ZrRuPtSi2 (I-4m2)

The starting structure is that of Co2HfSi2 (I4/mmm), with Co replaced by equal parts of Ru and Pt and Hf replaced by Zr in one ordered arrangement.

How was it computed?
Structure relaxed by PBE in the program VASP. Relaxed separately: the machine-learned potential PET-OMat-S.

Computing times, on virtual CPUs of a shared server
Method | k-points | One run
PBE (VASP) | 10×10×10 | 66 s on 1 CPU
MS2 (VASP) | 10×10×10 | 2.8 min on 2 CPUs
PET-OMat-S | n/a | under 1 s on 1 CPU
One run is the wall time to compute the 5-atom cell from scratch, at fixed geometry with those k-points, plus any analysis of its bands, orbitals and charges, which differs between methods.

The plasma energy is the unscreened one, from the bands' slopes on the Fermi surface, which was sampled on a fine grid of its own, and not on the k-mesh. It is not the plasmon's energy, which is shifted by transitions between bands. Among metals that have been measured, Drude fits to optical data mostly come within 10% of such values for simple and noble metals. They are up to about 40% lower for transition metals and their compounds, and lower still for strongly correlated ones. The mean over directions is a root mean square. Spin-orbit coupling can matter with Pt: in tests on metals with 5d elements, it lowered the plasma energy by 5% typically and 17% at most. The product ρλ of resistivity and mean free path follows from the Fermi surface alone, which was sampled on a fine grid of its own, and not on the k-mesh. It assumes one mean free path λ for all electrons, and gives neither ρ nor λ by itself. The smaller it is, the less resistivity a thin film's or wire's surfaces add. As a guide to real films it is rough: among metals that have been measured, fits to resistivity against thickness match it for some, and are larger for most, at times tenfold. The mean over directions is a harmonic one, and can be far from the value in any one direction: here the values in the basal plane and along c differ by a factor of up to 1.8. Spin-orbit coupling can matter with Pt: in tests on W and Pt, it raised ρλ by 10 to 25%.

Where are the atoms?
The crystal is tetragonal (I-4m2). Its primitive cell in extended XYZ format, in Å:
5
Lattice="0 -3.9762 0 -3.9762 0 0 1.9881 -1.9881 -4.9944" pbc="T T T"
Si -1.988 -1.988 -1.156
Si 0 -3.976 -3.839
Zr 0 0 0
Ru -1.988 -3.976 -2.497
Pt 0 -1.988 -2.497

What is known of its stability?
At 0 K, PBE finds no imaginary vibration at the zone centre.

What does the calculation predict?
Method | Formation energy (eV/atom) | Volume per atom (Å³) | Drude plasma energy (mean over directions), in eV | Resistivity times mean free path, ρλ (mean over directions), in 10⁻¹⁶ Ω m²
PBE | −0.860 | 15.79 | 4.81 | 13.3
PET-OMat-S | −0.856 | 15.84 | n/a | n/a

It has no band gap in PBE, and the states at the Fermi level are mainly Zr d and Ru d.